Crystal record: Li6MgI8 (Fm-3m)

This crystal was built from Li6MgCl8 (Fm-3m; itself made from Li6MgBr8 by substitution) by replacing Cl by I.

The geometry is from PBEsol (Quantum ESPRESSO, 45 Ry cutoff) under symmetry constraints. Single-point runs followed with the hybrid HSE06@PBE (GPAW). Values from the machine-learned potential PET-MAD-S 1.6 and MS2 (VASP) follow a separate relaxation.

Computing times, on virtual CPUs of a shared server
Method | k-points | One run
PBEsol (Quantum ESPRESSO) | 4×4×4 | 2.5 min on 4 CPUs
MS2 (VASP) | 4×4×4 | not given
HSE06@PBE (GPAW) | 3×3×3 | not given
PET-MAD-S 1.6 | n/a | under 1 s on 1 CPU
One run is the wall time to compute the 15-atom cell from scratch, at fixed geometry with those k-points, plus any analysis of its bands, orbitals and charges, which differs between methods.

Spin-orbit coupling is left out of the properties listed below, though the crystal holds I. The formation energy's elemental references include the I2 molecule.

Property | Method and value
Band gap (eV) | PBEsol gives 3.41, HSE06@PBE gives 4.40, MS2 gives 4.07
Formation energy (eV/atom) | PBEsol gives −1.361, PET-MAD-S 1.6 gives −1.485, MS2 gives −1.333
Volume per atom (Å³) | PBEsol gives 27.45, PET-MAD-S 1.6 gives 28.68, MS2 gives 28.29
Bulk modulus (GPa) | PET-MAD-S 1.6 gives 19

In PBEsol the gap is nearly direct; the valence edge is mainly I p.

At 0 K, PET-MAD-S 1.6 finds no imaginary vibration at the zone centre.

The crystal is cubic (Fm-3m). Its primitive cell in POSCAR format:
Li6MgI8
1.0
0 5.9044 5.9044
5.9044 0 5.9044
5.9044 5.9044 0
Li Mg I
6 1 8
Direct
0 0.5 0
0.5 0 0
0 0.5 0.5
0.5 0 0.5
0 0 0.5
0.5 0.5 0
0 0 0
0.25 0.25 0.25
0.75 0.75 0.75
0.2463 0.7537 0.2463
0.2463 0.7537 0.7537
0.7537 0.2463 0.2463
0.7537 0.7537 0.2463
0.2463 0.2463 0.7537
0.7537 0.2463 0.7537

Li has 6 I at 2.95 Å; Mg has 6 I at 2.91 Å.